Relaxed structures: RbKS

In RbKS, one Rb atom in 8 was replaced by Na, Ca or Cs. All runs used one cell of 24 atoms, in which the atoms and the lattice relaxed.

RbKS (Pnma), relaxed in r2SCAN+D3(BJ)-ATM:
{"group": "Pnma", "cell": {"a": 8.154, "b": 4.971, "c": 9.399}, "sites": [["K", "4c", 0.1493, 0.75, 0.5757], ["Rb", "4c", 0.0216, 0.75, 0.1806], ["S", "4c", 0.2367, 0.25, 0.3915]]}

Na substituting for Rb in RbKS (Pnma), 1 in 8, relaxed in r2SCAN:
24
Lattice="-8.0835 5.0025 -0.1016 8.0835 5.0025 0.1016 -0.1159 -5.0025 -9.4983" pbc="T T T"
K 5.162 1.251 -8.769
S -6.064 1.251 -8.651
K -2.931 1.251 -8.7
S 2.014 1.251 -8.331
Rb -0.237 -1.245 -7.748
Rb -0.237 3.746 -7.748
Rb -4.253 3.825 -6.579
Rb 3.831 3.679 -6.477
S 6.065 1.251 -5.685
S -2.106 1.251 -5.608
K 1.068 6.253 -5.571
K 1.136 1.251 -5.34
K -1.318 -1.266 -3.946
K -1.318 3.767 -3.946
Na -4.287 1.251 -3.798
S -6.107 3.62 -3.834
S 1.977 3.884 -3.733
Rb 4.183 1.251 -2.88
Rb 0.095 1.251 -1.671
Rb 0.235 6.253 -1.656
S -2.047 3.82 -0.933
K -5.186 3.662 -0.823
S 6.036 3.684 -0.831
K 2.897 3.841 -0.722

Na substituting for Rb in RbKS (Pnma), 1 in 8, relaxed in PBEsol:
24
Lattice="-8.0211 4.9325 -0.0963 8.0211 4.9325 0.0963 -0.1096 -4.9325 -9.4356" pbc="T T T"
K -2.917 1.233 -8.663
K 5.118 1.233 -8.723
S -6.02 1.233 -8.563
S 2.002 1.233 -8.268
Rb -0.242 -1.231 -7.731
Rb -0.242 3.698 -7.731
Rb -4.234 3.77 -6.496
Rb 3.787 3.629 -6.4
S 6.022 1.233 -5.672
S -2.093 1.233 -5.601
K 1.064 6.166 -5.51
K 1.112 1.233 -5.309
K -1.295 -1.241 -3.936
K -1.295 3.708 -3.936
S -6.059 3.583 -3.781
Na -4.223 1.233 -3.73
S 1.962 3.816 -3.685
Rb 4.163 1.233 -2.905
Rb 0.119 1.233 -1.635
Rb 0.239 6.166 -1.629
S -2.028 3.763 -0.955
S 5.993 3.636 -0.859
K -5.134 3.617 -0.803
K 2.887 3.782 -0.707

Na substituting for Rb in RbKS (Pnma), 1 in 8, relaxed in r2SCAN+D3(BJ)-ATM:
24
Lattice="-7.991 4.9721 -0.0903 7.991 4.9721 0.0903 -0.1021 -4.9721 -9.4413" pbc="T T T"
K 5.119 1.243 -8.721
S -5.984 1.243 -8.588
K -2.865 1.243 -8.644
S 1.989 1.243 -8.286
Rb -0.228 -1.241 -7.686
Rb -0.228 3.727 -7.686
Rb 3.789 3.668 -6.458
Rb -4.202 3.79 -6.548
S 5.996 1.243 -5.66
S -2.07 1.243 -5.571
K 1.078 6.215 -5.536
K 1.146 1.243 -5.306
K -1.303 -1.263 -3.925
K -1.303 3.749 -3.925
S -6.025 3.599 -3.801
Na -4.211 1.243 -3.732
S 1.966 3.859 -3.711
Rb 4.139 1.243 -2.857
Rb 0.094 1.243 -1.686
Rb 0.233 6.215 -1.663
S -2.025 3.791 -0.933
K -5.143 3.641 -0.809
S 5.966 3.667 -0.842
K 2.848 3.817 -0.719

Ca substituting for Rb in RbKS (Pnma), 1 in 8, spin-polarized, relaxed in r2SCAN:
24
Lattice="-8.0932 5.0609 -0.1987 8.0932 5.0609 0.1987 -0.2353 -5.0609 -9.6154" pbc="T T T"
K 4.996 1.265 -9.054
S -6.201 1.265 -8.968
K -3.092 1.265 -8.758
S 1.902 1.265 -8.272
Rb -0.318 -1.244 -7.842
Rb -0.318 3.774 -7.842
Rb -4.288 3.998 -6.809
Rb 3.806 3.593 -6.61
K 0.908 6.326 -5.815
S 5.963 1.265 -5.655
S -2.259 1.265 -5.61
K 1.053 1.265 -5.319
S -6.117 3.561 -4.057
Ca -4.468 1.265 -3.945
K -1.388 3.85 -3.937
S 1.976 4.03 -3.858
K 6.705 3.742 -3.738
Rb 4.168 1.265 -2.747
Rb -0.002 1.265 -1.637
Rb 0.275 6.326 -1.549
K -5.142 3.625 -0.912
S -1.967 3.976 -0.868
S 6.127 3.616 -0.669
K 2.951 3.966 -0.713

Ca substituting for Rb in RbKS (Pnma), 1 in 8, spin-polarized, relaxed in PBEsol:
24
Lattice="-8.0384 4.9935 -0.1696 8.0384 4.9935 0.1696 -0.2006 -4.9935 -9.5587" pbc="T T T"
K 5.004 1.248 -8.966
S -6.143 1.248 -8.859
K -3.05 1.248 -8.717
S 1.918 1.248 -8.239
Rb -0.292 -1.237 -7.847
Rb -0.292 3.734 -7.847
Rb -4.269 3.938 -6.705
Rb 3.77 3.552 -6.536
K 0.928 6.242 -5.757
S 5.945 1.248 -5.677
S -2.238 1.248 -5.569
K 1.049 1.248 -5.303
S -6.038 3.507 -3.97
Ca -4.398 1.248 -3.882
K -1.343 3.8 -3.937
K 6.695 3.69 -3.768
S 2.001 3.983 -3.801
Rb 4.173 1.248 -2.807
Rb 0.009 1.248 -1.605
Rb 0.264 6.242 -1.537
K -5.103 3.602 -0.871
S -1.967 3.906 -0.902
S 6.071 3.584 -0.732
K 2.936 3.888 -0.701

Ca substituting for Rb in RbKS (Pnma), 1 in 8, spin-polarized, relaxed in r2SCAN+D3(BJ)-ATM:
24
Lattice="-8.0035 5.0307 -0.1867 8.0035 5.0307 0.1867 -0.2205 -5.0307 -9.534" pbc="T T T"
K 4.959 1.258 -8.975
S -6.117 1.258 -8.877
K -3.024 1.258 -8.673
S 1.879 1.258 -8.208
Rb -0.311 -1.237 -7.753
Rb -0.311 3.752 -7.753
Rb -4.239 3.955 -6.768
Rb 3.764 3.591 -6.581
K 0.911 6.288 -5.761
S -2.207 1.258 -5.563
S 5.89 1.258 -5.624
K 1.069 1.258 -5.265
S -6.044 3.546 -4.011
Ca -4.398 1.258 -3.888
K -1.37 3.834 -3.909
S 1.96 4 -3.825
K 6.633 3.712 -3.722
Rb 4.122 1.258 -2.715
Rb -0.006 1.258 -1.651
Rb 0.282 6.288 -1.549
K -5.101 3.605 -0.897
S -1.945 3.952 -0.864
S 6.059 3.594 -0.677
K 2.903 3.941 -0.711

Cs substituting for Rb in RbKS (Pnma), 1 in 8, relaxed in r2SCAN:
24
Lattice="-8.2885 5.0244 -0.0051 8.2885 5.0244 0.0051 -0.0058 -5.0244 -9.4532" pbc="T T T"
K -2.937 1.256 -8.742
K 5.392 1.256 -8.731
S -6.108 1.256 -8.417
S 2.219 1.256 -8.443
Rb -0.175 -1.239 -7.756
Rb -0.175 3.751 -7.756
Rb -4.332 3.774 -6.432
Rb 3.957 3.763 -6.427
S -1.919 1.256 -5.806
S 6.319 1.256 -5.734
K 1.227 1.256 -5.465
K 1.197 6.28 -5.43
K -1.234 -1.248 -4.014
K -1.234 3.76 -4.014
S 1.916 3.734 -3.705
S -6.373 3.802 -3.71
Cs -3.972 1.256 -3.015
Rb 4.311 1.256 -3.034
Rb 0.193 1.256 -1.692
Rb 0.166 6.28 -1.677
S 6.114 3.747 -1.002
S -2.174 3.79 -1.007
K -5.369 3.78 -0.716
K 2.92 3.757 -0.711

Cs substituting for Rb in RbKS (Pnma), 1 in 8, relaxed in PBEsol:
24
Lattice="-8.2028 4.9507 -0.0039 8.2028 4.9507 0.0039 -0.0044 -4.9507 -9.4007" pbc="T T T"
K -2.912 1.238 -8.706
K 5.323 1.238 -8.695
S -6.051 1.238 -8.351
S 2.184 1.238 -8.372
Rb -0.189 -1.222 -7.739
Rb -0.189 3.697 -7.739
Rb -4.3 3.718 -6.37
Rb 3.903 3.708 -6.366
S -1.911 1.238 -5.789
S 6.248 1.238 -5.726
K 1.205 1.238 -5.418
K 1.18 6.188 -5.392
K -1.209 -1.231 -4.003
K -1.209 3.707 -4.003
S -6.294 3.742 -3.666
S 1.909 3.684 -3.662
Cs -3.911 1.238 -3.024
Rb 4.283 1.238 -3.044
Rb 0.203 1.238 -1.658
Rb 0.18 6.188 -1.644
S -2.146 3.731 -1.025
S 6.057 3.695 -1.021
K -5.305 3.722 -0.699
K 2.898 3.704 -0.696

Cs substituting for Rb in RbKS (Pnma), 1 in 8, relaxed in r2SCAN+D3(BJ)-ATM:
24
Lattice="-8.2038 4.9955 -0.0059 8.2038 4.9955 0.0059 -0.0068 -4.9955 -9.3977" pbc="T T T"
K -2.902 1.249 -8.69
K 5.346 1.249 -8.678
S -6.054 1.249 -8.371
S 2.191 1.249 -8.397
Rb -0.172 -1.232 -7.7
Rb -0.172 3.73 -7.7
Rb 3.92 3.741 -6.399
Rb -4.284 3.752 -6.405
S -1.906 1.249 -5.77
S 6.25 1.249 -5.698
K 1.224 1.249 -5.436
K 1.194 6.244 -5.399
K -1.232 -1.24 -3.99
K -1.232 3.738 -3.99
S 1.9 3.712 -3.685
S -6.304 3.781 -3.691
Cs -3.933 1.249 -2.986
Rb 4.267 1.249 -3.002
Rb 0.186 1.249 -1.694
Rb 0.165 6.244 -1.68
S 6.057 3.724 -0.993
S -2.147 3.769 -0.999
K 2.88 3.734 -0.708
K -5.324 3.759 -0.714
